Relaxed structures: La3NbO7

In La3NbO7, one Nb atom in 4 was replaced by Sn, Hf or W. All runs used one cell of 44 atoms, in which the atoms and the lattice relaxed.

La3NbO7 (C2221), relaxed in r2SCAN0:
{"group": "C222_1", "cell": {"a": 7.759, "b": 11.01, "c": 7.785}, "sites": [["La", "4a", 0.0224, 0, 0.5], ["La", "8c", 0.234, 0.2672, 0.2562], ["Nb", "4a", 0.001, 0.5, 0.5], ["O", "4b", 0, 0.1287, 0.75], ["O", "4b", 0, 0.1349, 0.25], ["O", "4b", 0, 0.4484, 0.25], ["O", "8c", 0.1755, 0.3773, 0.5334], ["O", "8c", 0.1959, 0.3805, 0.9787]]}

La3NbO7 (C2221), relaxed in HSE06:
{"group": "C222_1", "cell": {"a": 7.83, "b": 11.011, "c": 7.778}, "sites": [["La", "4a", 0.0316, 0, 0.5], ["La", "8c", 0.234, 0.2677, 0.2585], ["Nb", "4a", 0.0012, 0.5, 0.5], ["O", "4b", 0, 0.1285, 0.75], ["O", "4b", 0, 0.1365, 0.25], ["O", "4b", 0, 0.4476, 0.25], ["O", "8c", 0.1694, 0.376, 0.5365], ["O", "8c", 0.1983, 0.3804, 0.9804]]}

Sn substituting for Nb in La3NbO7 (C2221), 1 in 4, spin-polarized, relaxed in r2SCAN:
{"group": "C2", "cell": {"a": 19.148, "b": 7.779, "c": 11.05, "beta": 124.93}, "sites": [["La", "2a", 0, 0.2527, 0], ["La", "2b", 0, 0.7699, 0.5], ["La", "4c", 0.1226, 0.4833, 0.8548], ["La", "4c", 0.1235, 0.9843, 0.3573], ["La", "4c", 0.1271, 0.0165, 0.8605], ["La", "4c", 0.1273, 0.5148, 0.3589], ["La", "4c", 0.2491, 0.7312, 0.7483], ["Nb", "2b", 0, 0.2505, 0.5], ["Nb", "4c", 0.2485, 0.7488, 0.2493], ["O", "4c", 0.0113, 0.0517, 0.3917], ["O", "4c", 0.0119, 0.5517, 0.889], ["O", "4c", 0.0143, 0.9485, 0.8926], ["O", "4c", 0.0166, 0.427, 0.3934], ["O", "4c", 0.1244, 0.2493, 0.6764], ["O", "4c", 0.1246, 0.7486, 0.4902], ["O", "4c", 0.1246, 0.7505, 0.7534], ["O", "4c", 0.1258, 0.2487, 0.2536], ["O", "4c", 0.127, 0.2506, 0.9923], ["O", "4c", 0.128, 0.751, 0.1863], ["O", "4c", 0.2334, 0.5746, 0.1085], ["O", "4c", 0.2335, 0.0657, 0.6135], ["O", "4c", 0.237, 0.4462, 0.617], ["O", "4c", 0.2384, 0.9459, 0.119], ["Sn", "2a", 0, 0.7494, 0]]}

Sn substituting for Nb in La3NbO7 (C2221), 1 in 4, spin-polarized, relaxed in PBEsol (doubtful):
{"group": "C2", "cell": {"a": 19.027, "b": 7.683, "c": 10.978, "beta": 124.88}, "sites": [["La", "2a", 0, 0.2514, 0], ["La", "2b", 0, 0.7656, 0.5], ["La", "4c", 0.1226, 0.4832, 0.8549], ["La", "4c", 0.1236, 0.9841, 0.3569], ["La", "4c", 0.1263, 0.0164, 0.8599], ["La", "4c", 0.1269, 0.5153, 0.358], ["La", "4c", 0.2491, 0.7352, 0.7484], ["Nb", "2b", 0, 0.2505, 0.5], ["Nb", "4c", 0.2489, 0.7492, 0.2494], ["O", "4c", 0.0118, 0.5481, 0.8879], ["O", "4c", 0.012, 0.0512, 0.3925], ["O", "4c", 0.0139, 0.9515, 0.89], ["O", "4c", 0.0164, 0.4318, 0.3937], ["O", "4c", 0.1243, 0.2496, 0.6778], ["O", "4c", 0.1245, 0.7504, 0.7527], ["O", "4c", 0.1245, 0.7488, 0.491], ["O", "4c", 0.126, 0.2488, 0.2536], ["O", "4c", 0.1274, 0.2505, 0.9937], ["O", "4c", 0.1284, 0.7509, 0.1891], ["O", "4c", 0.2335, 0.571, 0.1087], ["O", "4c", 0.2336, 0.0611, 0.6141], ["O", "4c", 0.2365, 0.4478, 0.6165], ["O", "4c", 0.2378, 0.9462, 0.1179], ["Sn", "2a", 0, 0.7501, 0]]}

Sn substituting for Nb in La3NbO7 (C2221), 1 in 4, spin-polarized, relaxed in r2SCAN+D3(BJ):
{"group": "C2", "cell": {"a": 19.116, "b": 7.724, "c": 11.026, "beta": 124.92}, "sites": [["La", "2a", 0, 0.2532, 0], ["La", "2b", 0, 0.763, 0.5], ["La", "4c", 0.1233, 0.4833, 0.8556], ["La", "4c", 0.1241, 0.9844, 0.3575], ["La", "4c", 0.1263, 0.0166, 0.8596], ["La", "4c", 0.1266, 0.5151, 0.3588], ["La", "4c", 0.2493, 0.7384, 0.7487], ["Nb", "2b", 0, 0.2505, 0.5], ["Nb", "4c", 0.2485, 0.7492, 0.2493], ["O", "4c", 0.0121, 0.0537, 0.3922], ["O", "4c", 0.0122, 0.5508, 0.889], ["O", "4c", 0.0139, 0.9491, 0.8919], ["O", "4c", 0.0157, 0.4322, 0.3935], ["O", "4c", 0.1244, 0.2495, 0.6765], ["O", "4c", 0.1246, 0.7503, 0.7533], ["O", "4c", 0.1247, 0.7491, 0.4912], ["O", "4c", 0.1258, 0.2493, 0.2537], ["O", "4c", 0.127, 0.2505, 0.9931], ["O", "4c", 0.128, 0.7506, 0.1862], ["O", "4c", 0.2342, 0.0621, 0.6143], ["O", "4c", 0.2343, 0.5691, 0.1108], ["O", "4c", 0.2365, 0.4451, 0.6166], ["O", "4c", 0.2375, 0.9437, 0.1174], ["Sn", "2a", 0, 0.7491, 0]]}

Sn substituting for Nb in La3NbO7 (C2221), 1 in 4, spin-polarized, relaxed in r2SCAN0:
{"group": "C2", "cell": {"a": 19.031, "b": 7.834, "c": 10.95, "beta": 124.87}, "sites": [["La", "2a", 0, 0.2643, 0], ["La", "2b", 0, 0.7797, 0.5], ["La", "4c", 0.1219, 0.4818, 0.8517], ["La", "4c", 0.1244, 0.9848, 0.3577], ["La", "4c", 0.1282, 0.5141, 0.3616], ["La", "4c", 0.1304, 0.0189, 0.8626], ["La", "4c", 0.2496, 0.7251, 0.7496], ["Nb", "2b", 0, 0.2485, 0.5], ["Nb", "4c", 0.248, 0.7481, 0.2489], ["O", "4c", 0.0092, 0.0491, 0.3874], ["O", "4c", 0.0115, 0.5522, 0.8849], ["O", "4c", 0.0137, 0.9547, 0.9092], ["O", "4c", 0.0177, 0.4174, 0.3944], ["O", "4c", 0.1245, 0.7521, 0.7553], ["O", "4c", 0.1247, 0.7496, 0.4893], ["O", "4c", 0.1247, 0.2473, 0.6761], ["O", "4c", 0.1262, 0.2493, 0.2548], ["O", "4c", 0.1273, 0.7476, 0.1846], ["O", "4c", 0.1275, 0.2511, 0.991], ["O", "4c", 0.2327, 0.073, 0.6105], ["O", "4c", 0.2332, 0.5792, 0.1075], ["O", "4c", 0.2387, 0.4458, 0.6194], ["O", "4c", 0.2388, 0.9448, 0.1199], ["Sn", "2a", 0, 0.7355, 0]]}

Sn substituting for Nb in La3NbO7 (C2221), 1 in 4, spin-polarized, relaxed in HSE06:
{"group": "C2", "cell": {"a": 19.035, "b": 7.88, "c": 10.957, "beta": 124.86}, "sites": [["La", "2a", 0, 0.2642, 0], ["La", "2b", 0, 0.7846, 0.5], ["La", "4c", 0.1211, 0.4817, 0.851], ["La", "4c", 0.1239, 0.9847, 0.3573], ["La", "4c", 0.1289, 0.514, 0.3615], ["La", "4c", 0.1312, 0.0191, 0.8629], ["La", "4c", 0.2494, 0.718, 0.7494], ["Nb", "2b", 0, 0.2486, 0.5], ["Nb", "4c", 0.2481, 0.7482, 0.2491], ["O", "4c", 0.0087, 0.0475, 0.3868], ["O", "4c", 0.011, 0.5506, 0.8844], ["O", "4c", 0.0139, 0.9544, 0.9088], ["O", "4c", 0.0186, 0.4136, 0.3943], ["O", "4c", 0.1244, 0.7519, 0.7552], ["O", "4c", 0.1246, 0.7492, 0.4882], ["O", "4c", 0.1247, 0.2474, 0.6767], ["O", "4c", 0.1263, 0.249, 0.2545], ["O", "4c", 0.1275, 0.7478, 0.1858], ["O", "4c", 0.1276, 0.2508, 0.99], ["O", "4c", 0.2317, 0.0773, 0.6086], ["O", "4c", 0.2322, 0.5838, 0.1055], ["O", "4c", 0.2391, 0.4477, 0.6196], ["O", "4c", 0.2394, 0.9469, 0.1203], ["Sn", "2a", 0, 0.7352, 0]]}

Hf substituting for Nb in La3NbO7 (C2221), 1 in 4, relaxed in r2SCAN:
{"group": "C2", "cell": {"a": 19.178, "b": 7.751, "c": 11.081, "beta": 125.05}, "sites": [["Hf", "2a", 0, 0.7503, 0], ["La", "2a", 0, 0.2537, 0], ["La", "2b", 0, 0.7672, 0.5], ["La", "4c", 0.1221, 0.4833, 0.8549], ["La", "4c", 0.1229, 0.9841, 0.3553], ["La", "4c", 0.126, 0.0161, 0.8602], ["La", "4c", 0.1265, 0.5151, 0.3571], ["La", "4c", 0.2488, 0.7331, 0.7483], ["Nb", "2b", 0, 0.2508, 0.5], ["Nb", "4c", 0.2494, 0.7487, 0.2502], ["O", "4c", 0.0112, 0.5479, 0.8869], ["O", "4c", 0.0123, 0.0529, 0.3935], ["O", "4c", 0.0138, 0.9501, 0.889], ["O", "4c", 0.0168, 0.4301, 0.3949], ["O", "4c", 0.1242, 0.2496, 0.6771], ["O", "4c", 0.1242, 0.7488, 0.4897], ["O", "4c", 0.1243, 0.7503, 0.7528], ["O", "4c", 0.1266, 0.2489, 0.2541], ["O", "4c", 0.1279, 0.2507, 0.9941], ["O", "4c", 0.1283, 0.7509, 0.1853], ["O", "4c", 0.233, 0.0644, 0.6133], ["O", "4c", 0.2336, 0.5727, 0.1097], ["O", "4c", 0.2362, 0.4459, 0.6166], ["O", "4c", 0.2381, 0.9454, 0.1189]]}

Hf substituting for Nb in La3NbO7 (C2221), 1 in 4, relaxed in PBEsol:
{"group": "C2", "cell": {"a": 19.044, "b": 7.673, "c": 10.993, "beta": 124.99}, "sites": [["Hf", "2a", 0, 0.7503, 0], ["La", "2a", 0, 0.2523, 0], ["La", "2b", 0, 0.7654, 0.5], ["La", "4c", 0.1222, 0.4829, 0.8547], ["La", "4c", 0.1231, 0.9839, 0.3553], ["La", "4c", 0.1259, 0.0166, 0.8597], ["La", "4c", 0.1264, 0.5156, 0.3566], ["La", "4c", 0.2488, 0.7351, 0.7483], ["Nb", "2b", 0, 0.2505, 0.5], ["Nb", "4c", 0.2494, 0.7491, 0.2502], ["O", "4c", 0.0113, 0.546, 0.8866], ["O", "4c", 0.0123, 0.0513, 0.3932], ["O", "4c", 0.0136, 0.9527, 0.8887], ["O", "4c", 0.0168, 0.4325, 0.3946], ["O", "4c", 0.1242, 0.7489, 0.4903], ["O", "4c", 0.1243, 0.7503, 0.7526], ["O", "4c", 0.1243, 0.2496, 0.6784], ["O", "4c", 0.1266, 0.2489, 0.2539], ["O", "4c", 0.128, 0.2505, 0.9948], ["O", "4c", 0.1281, 0.7509, 0.1871], ["O", "4c", 0.2332, 0.0615, 0.6134], ["O", "4c", 0.2335, 0.5703, 0.1093], ["O", "4c", 0.2361, 0.4476, 0.6163], ["O", "4c", 0.2378, 0.9465, 0.1181]]}

Hf substituting for Nb in La3NbO7 (C2221), 1 in 4, relaxed in r2SCAN+D3(BJ):
{"group": "C2", "cell": {"a": 19.142, "b": 7.703, "c": 11.054, "beta": 125.03}, "sites": [["Hf", "2a", 0, 0.7503, 0], ["La", "2a", 0, 0.2517, 0], ["La", "2b", 0, 0.7619, 0.5], ["La", "4c", 0.1228, 0.4832, 0.8557], ["La", "4c", 0.1235, 0.9843, 0.3559], ["La", "4c", 0.1254, 0.0163, 0.8593], ["La", "4c", 0.1259, 0.5153, 0.3569], ["La", "4c", 0.2489, 0.7395, 0.7487], ["Nb", "2b", 0, 0.2505, 0.5], ["Nb", "4c", 0.2493, 0.7491, 0.2501], ["O", "4c", 0.0118, 0.548, 0.8871], ["O", "4c", 0.0129, 0.0542, 0.3938], ["O", "4c", 0.0133, 0.9517, 0.8887], ["O", "4c", 0.0161, 0.4339, 0.3949], ["O", "4c", 0.1242, 0.2496, 0.6772], ["O", "4c", 0.1243, 0.7493, 0.4905], ["O", "4c", 0.1243, 0.7503, 0.7528], ["O", "4c", 0.1267, 0.2494, 0.2542], ["O", "4c", 0.1279, 0.2505, 0.9948], ["O", "4c", 0.1282, 0.7507, 0.1854], ["O", "4c", 0.2336, 0.0613, 0.6141], ["O", "4c", 0.2344, 0.5678, 0.1116], ["O", "4c", 0.2357, 0.445, 0.6161], ["O", "4c", 0.2374, 0.9435, 0.1176]]}

W substituting for Nb in La3NbO7 (C2221), 1 in 4, spin-polarized, relaxed in r2SCAN:
{"group": "C2", "cell": {"a": 19.142, "b": 7.742, "c": 11.04, "beta": 125.14}, "sites": [["La", "2a", 0, 0.2553, 0], ["La", "2b", 0, 0.7648, 0.5], ["La", "4c", 0.1236, 0.484, 0.8568], ["La", "4c", 0.1237, 0.9837, 0.357], ["La", "4c", 0.1267, 0.0157, 0.8604], ["La", "4c", 0.1269, 0.5159, 0.3597], ["La", "4c", 0.2499, 0.7372, 0.7501], ["Nb", "2b", 0, 0.2505, 0.5], ["Nb", "4c", 0.2495, 0.7492, 0.2498], ["O", "4c", 0.0111, 0.5602, 0.8925], ["O", "4c", 0.0119, 0.0543, 0.3916], ["O", "4c", 0.0132, 0.9362, 0.8943], ["O", "4c", 0.0155, 0.4309, 0.3927], ["O", "4c", 0.1244, 0.2502, 0.9907], ["O", "4c", 0.1244, 0.7503, 0.1737], ["O", "4c", 0.1247, 0.75, 0.7536], ["O", "4c", 0.1249, 0.2497, 0.6771], ["O", "4c", 0.125, 0.2497, 0.2535], ["O", "4c", 0.1252, 0.7495, 0.4917], ["O", "4c", 0.235, 0.5669, 0.1124], ["O", "4c", 0.2352, 0.0666, 0.6133], ["O", "4c", 0.2383, 0.4439, 0.6177], ["O", "4c", 0.2384, 0.9454, 0.1182], ["W", "2a", 0, 0.75, 0]]}

W substituting for Nb in La3NbO7 (C2221), 1 in 4, spin-polarized, relaxed in PBEsol:
{"group": "C2", "cell": {"a": 19.018, "b": 7.663, "c": 10.952, "beta": 125.09}, "sites": [["La", "2a", 0, 0.2416, 0], ["La", "2b", 0, 0.7381, 0.5], ["La", "4c", 0.124, 0.5163, 0.8908], ["La", "4c", 0.1241, 0.0165, 0.3917], ["La", "4c", 0.1268, 0.4835, 0.3942], ["La", "4c", 0.127, 0.9836, 0.8936], ["La", "4c", 0.2498, 0.2591, 0.2503], ["Nb", "2b", 0, 0.2496, 0.5], ["Nb", "4c", 0.2497, 0.7504, 0.2496], ["O", "4c", 0.0115, 0.9411, 0.1306], ["O", "4c", 0.0122, 0.4466, 0.6331], ["O", "4c", 0.0138, 0.5656, 0.1339], ["O", "4c", 0.0153, 0.0653, 0.6384], ["O", "4c", 0.1237, 0.25, 0.2563], ["O", "4c", 0.1238, 0.7502, 0.0781], ["O", "4c", 0.1247, 0.2498, 0.996], ["O", "4c", 0.1248, 0.75, 0.4961], ["O", "4c", 0.1249, 0.2501, 0.5711], ["O", "4c", 0.1253, 0.75, 0.7579], ["O", "4c", 0.2358, 0.939, 0.3581], ["O", "4c", 0.2358, 0.4361, 0.8589], ["O", "4c", 0.2385, 0.5526, 0.3595], ["O", "4c", 0.2387, 0.0545, 0.86], ["W", "2a", 0, 0.7502, 0]]}

W substituting for Nb in La3NbO7 (C2221), 1 in 4, spin-polarized, relaxed in r2SCAN0:
{"group": "C2", "cell": {"a": 19.044, "b": 7.731, "c": 11.0, "beta": 125.14}, "sites": [["La", "2a", 0, 0.2565, 0], ["La", "2b", 0, 0.7687, 0.5], ["La", "4c", 0.123, 0.4839, 0.8561], ["La", "4c", 0.1231, 0.9835, 0.3563], ["La", "4c", 0.1269, 0.0155, 0.8608], ["La", "4c", 0.1272, 0.5158, 0.3595], ["La", "4c", 0.2497, 0.7323, 0.7496], ["Nb", "2b", 0, 0.2506, 0.5], ["Nb", "4c", 0.2494, 0.7489, 0.2497], ["O", "4c", 0.011, 0.56, 0.8928], ["O", "4c", 0.0112, 0.0543, 0.3914], ["O", "4c", 0.0136, 0.9355, 0.8949], ["O", "4c", 0.0157, 0.4274, 0.3928], ["O", "4c", 0.1246, 0.7505, 0.1773], ["O", "4c", 0.1247, 0.75, 0.7539], ["O", "4c", 0.1248, 0.2503, 0.9907], ["O", "4c", 0.125, 0.2497, 0.6763], ["O", "4c", 0.1251, 0.2495, 0.2537], ["O", "4c", 0.1251, 0.7492, 0.4911], ["O", "4c", 0.2342, 0.5721, 0.1112], ["O", "4c", 0.2347, 0.0698, 0.6133], ["O", "4c", 0.2385, 0.444, 0.6186], ["O", "4c", 0.2387, 0.9451, 0.1192], ["W", "2a", 0, 0.7499, 0]]}

W substituting for Nb in La3NbO7 (C2221), 1 in 4, spin-polarized, relaxed in HSE06:
{"group": "C2", "cell": {"a": 19.034, "b": 7.805, "c": 11.0, "beta": 125.17}, "sites": [["La", "2a", 0, 0.272, 0], ["La", "2b", 0, 0.7795, 0.5], ["La", "4c", 0.1214, 0.9834, 0.3535], ["La", "4c", 0.1217, 0.4836, 0.854], ["La", "4c", 0.1282, 0.0152, 0.862], ["La", "4c", 0.129, 0.5157, 0.3614], ["La", "4c", 0.2497, 0.7209, 0.7496], ["Nb", "2b", 0, 0.251, 0.5], ["Nb", "4c", 0.2495, 0.7481, 0.2497], ["O", "4c", 0.0101, 0.5557, 0.8922], ["O", "4c", 0.0101, 0.0516, 0.3903], ["O", "4c", 0.0153, 0.9276, 0.8951], ["O", "4c", 0.0176, 0.4207, 0.3932], ["O", "4c", 0.1247, 0.7499, 0.7537], ["O", "4c", 0.1248, 0.2504, 0.989], ["O", "4c", 0.1248, 0.7494, 0.1775], ["O", "4c", 0.125, 0.25, 0.6773], ["O", "4c", 0.125, 0.2501, 0.2534], ["O", "4c", 0.1251, 0.7494, 0.4893], ["O", "4c", 0.2325, 0.579, 0.108], ["O", "4c", 0.2326, 0.0776, 0.6092], ["O", "4c", 0.2399, 0.9484, 0.1203], ["O", "4c", 0.2399, 0.4477, 0.6202], ["W", "2a", 0, 0.7487, 0]]}
